Crystal record: SnGe3S2Te2 (Pm)

This crystal was modelled from SnGe3S2Se2 (Pm; itself made from GeSe by substitution) by replacing Se by Te.

Method
We optimised the atoms and lattice with plane-wave rev-vdW-DF2 in Quantum ESPRESSO, keeping the symmetry. We then ran G0W0@PBE (VASP) and r2SCAN+rVV10 (VASP) on the result.

Computing times, on virtual CPUs of a shared server
Method | k-points | One run
rev-vdW-DF2 (Quantum ESPRESSO) | 6×7×2 | 3.7 min on 8 CPUs
r2SCAN+rVV10 (VASP) | 6×7×2 | not given
HSE06 (PySCF) | 3×4×1 | not given
G0W0@PBE (VASP) | 3×3×1 | not given
One run is the wall time to compute the 8-atom cell from scratch, at fixed geometry with those k-points, plus any analysis of its bands, orbitals and charges, which differs between methods.

The G0W0@PBE k-mesh misses a band edge, which was reached by a step of 0.51 eV along the rev-vdW-DF2 bands. Spin-orbit coupling is left out of the properties listed below, though the crystal holds Te. The formation energy's elemental references include the S8 molecule. In rev-vdW-DF2, the valence edge lies off the points of symmetry and was only roughly located, which at times puts the hole mass 10% or more off.

Structure
data_SnGe3S2Te2
_symmetry_space_group_name_H-M 'Pm'
_symmetry_Int_Tables_number 6
_cell_length_a 4.44
_cell_length_b 4.044
_cell_length_c 11.548
_cell_angle_alpha 90
_cell_angle_beta 90.76
_cell_angle_gamma 90
loop_
_atom_site_label
_atom_site_fract_x
_atom_site_fract_y
_atom_site_fract_z
S1 0.5023 0 0.8504
S2 0.9795 0 0.3436
Ge1 0.1604 0.5 0.8785
Ge2 0.9408 0 0.1357
Ge3 0.553 0 0.6444
Te1 0.5067 0.5 0.1258
Te2 0.9834 0.5 0.6386
Sn1 0.3738 0.5 0.383

Properties
Method | Band gap (eV) | Formation energy (eV/atom) | Volume per atom (Å³) | Harmonic-mean hole mass (m_e)
rev-vdW-DF2 | 0.52 | −0.255 | 25.92 | 0.73
G0W0@PBE | 0.67 | n/a | n/a | n/a
r2SCAN+rVV10 | 0.62 | n/a | n/a | 0.78

In rev-vdW-DF2 the gap is indirect. LDA in the program GPAW disagrees on the harmonic-mean hole mass, giving 0.40 m_e.